Ta3Zr3GaBi2 (P-62m)

This crystal was built from Hf3Zr3GaBi2 (P-62m) by replacing Hf by Ta.

Method
The geometry is from r2SCAN (VASP, 450 eV cutoff) under symmetry constraints. Single-point runs followed with the hybrid HSE06 (VASP). Values from PBEsol (GPAW) and the machine-learned potential MACE-MPA-0 follow a separate relaxation.

Computing times, on virtual CPUs of a shared Intel Xeon server
Method | k-points | One run
r2SCAN (VASP) | 5×5×8 | not given
r2SCAN (GPAW) | 5×5×8 | 14 min on 8 CPUs
PBEsol (GPAW) | 5×5×8 | 4.3 min on 2 CPUs
SCAN (VASP) | 5×5×8 | not given
HSE06 (VASP) | 6×6×8 | not given
MACE-MPA-0 | n/a | under 1 s on 1 CPU
One run is the wall time to compute the 9-atom cell from scratch, at fixed geometry with those k-points, plus any analysis of its bands, orbitals and charges, which differs between methods. HSE06 (VASP) takes its exact exchange from every second k-point along each axis.

HSE06 tends to make a metal's bands too wide and its moments too large, so a GGA is often nearer to measurement. The density of states is a broadened average over interpolated bands, and can be 20% or more from the value at the Fermi level itself. A review of the runs doubts the formation energy, density of states and volume per atom from r2SCAN (VASP), PBEsol (GPAW), SCAN (VASP) and HSE06 (VASP), as the cell's symmetry or starting geometry may have kept it from a lower structure.

Structure
The crystal is hexagonal (P-62m). Its primitive cell in extended XYZ format, in Å:
9
Lattice="0 -6.507 3.7568 0 6.507 3.7568 -3.8699 0 0" pbc="T T T"
Ga -1.935 0 0
Zr -1.935 2.445 1.412
Zr -1.935 -2.445 1.412
Zr -1.935 0 4.69
Ta 0 4.985 2.878
Ta 0 -4.985 2.878
Ta 0 0 1.757
Bi 0 -2.169 3.757
Bi 0 2.169 3.757

Stability
At 0 K, MACE-MPA-0 finds no imaginary vibration in a supercell of 18 atoms.

Properties
Formation energy (eV/atom): r2SCAN gives −0.197, PBEsol gives −0.185, MACE-MPA-0 gives −0.181
Volume per atom (Å³): r2SCAN gives 21.02, PBEsol gives 20.49, MACE-MPA-0 gives 20.78
Bulk modulus (GPa): MACE-MPA-0 gives 114
Density of states within 0.4 eV of E_F (states/eV per atom): r2SCAN gives 0.88, HSE06 gives 0.75, PBEsol gives 0.94

It has no band gap in r2SCAN, and the states at the Fermi level are mainly Ta d and Zr d. It has none in HSE06 either.